Relaxed structures: In3GaTeSe3

A uniaxial stress strained In3GaTeSe3 along [1-100]. Positive strain is tensile. Indices refer to the conventional cell of the ordered crystal (P3m1). The atoms and the rest of the lattice relaxed, so that the only stress is the imposed one.

In3GaTeSe3 (P3m1), -1.2% uniaxial strain along [1-100], relaxed in PBE+D3(BJ) (VASP):
{"group": "Cm", "cell": {"a": 6.92, "b": 4.054, "c": 16.67, "beta": 90.0}, "sites": [["Ga", "2a", 0.1683, 0.5, 0.9095], ["In", "2a", 0.1665, 0.5, 0.0665], ["In", "2a", 0.3307, 0, 0.5886], ["In", "2a", 0.3309, 0, 0.4211], ["Se", "2a", 0.0026, 0, 0.8451], ["Se", "2a", 0.166, 0.5, 0.666], ["Se", "2a", 0.1661, 0.5, 0.3433], ["Te", "2a", 0.0023, 0, 0.16]]}

In3GaTeSe3 (P3m1), -2.4% uniaxial strain along [1-100], relaxed in PBE+D3(BJ) (VASP):
{"group": "Cm", "cell": {"a": 6.836, "b": 4.07, "c": 16.716, "beta": 90.03}, "sites": [["Ga", "2a", 0.1727, 0.5, 0.0906], ["In", "2a", 0.1685, 0.5, 0.934], ["In", "2a", 0.3253, 0, 0.4114], ["In", "2a", 0.3254, 0, 0.5785], ["Se", "2a", 0.0083, 0, 0.1551], ["Se", "2a", 0.1628, 0.5, 0.3337], ["Se", "2a", 0.163, 0.5, 0.6567], ["Te", "2a", 0.0074, 0, 0.8399]]}

In3GaTeSe3 (P3m1), -3.6% uniaxial strain along [1-100], relaxed in PBE+D3(BJ) (VASP):
{"group": "Cm", "cell": {"a": 6.752, "b": 4.088, "c": 16.753, "beta": 90.04}, "sites": [["Ga", "2a", 0.1768, 0.5, 0.0904], ["In", "2a", 0.1704, 0.5, 0.9341], ["In", "2a", 0.32, 0, 0.4118], ["In", "2a", 0.3203, 0, 0.5784], ["Se", "2a", 0.0137, 0, 0.1551], ["Se", "2a", 0.1598, 0.5, 0.3337], ["Se", "2a", 0.1602, 0.5, 0.6569], ["Te", "2a", 0.0122, 0, 0.8397]]}

In3GaTeSe3 (P3m1), -3.6% uniaxial strain along [1-100], other dimensions held, relaxed in PBE+D3(BJ) (VASP):
{"group": "Cm", "cell": {"a": 6.752, "b": 4.044, "c": 16.601, "beta": 90.0}, "sites": [["Ga", "2a", 0.1742, 0.5, 0.9089], ["In", "2a", 0.1693, 0.5, 0.0661], ["In", "2a", 0.3232, 0, 0.5889], ["In", "2a", 0.3234, 0, 0.4212], ["Se", "2a", 0.0104, 0, 0.8434], ["Se", "2a", 0.1617, 0.5, 0.6681], ["Se", "2a", 0.1618, 0.5, 0.3416], ["Te", "2a", 0.0094, 0, 0.1619]]}
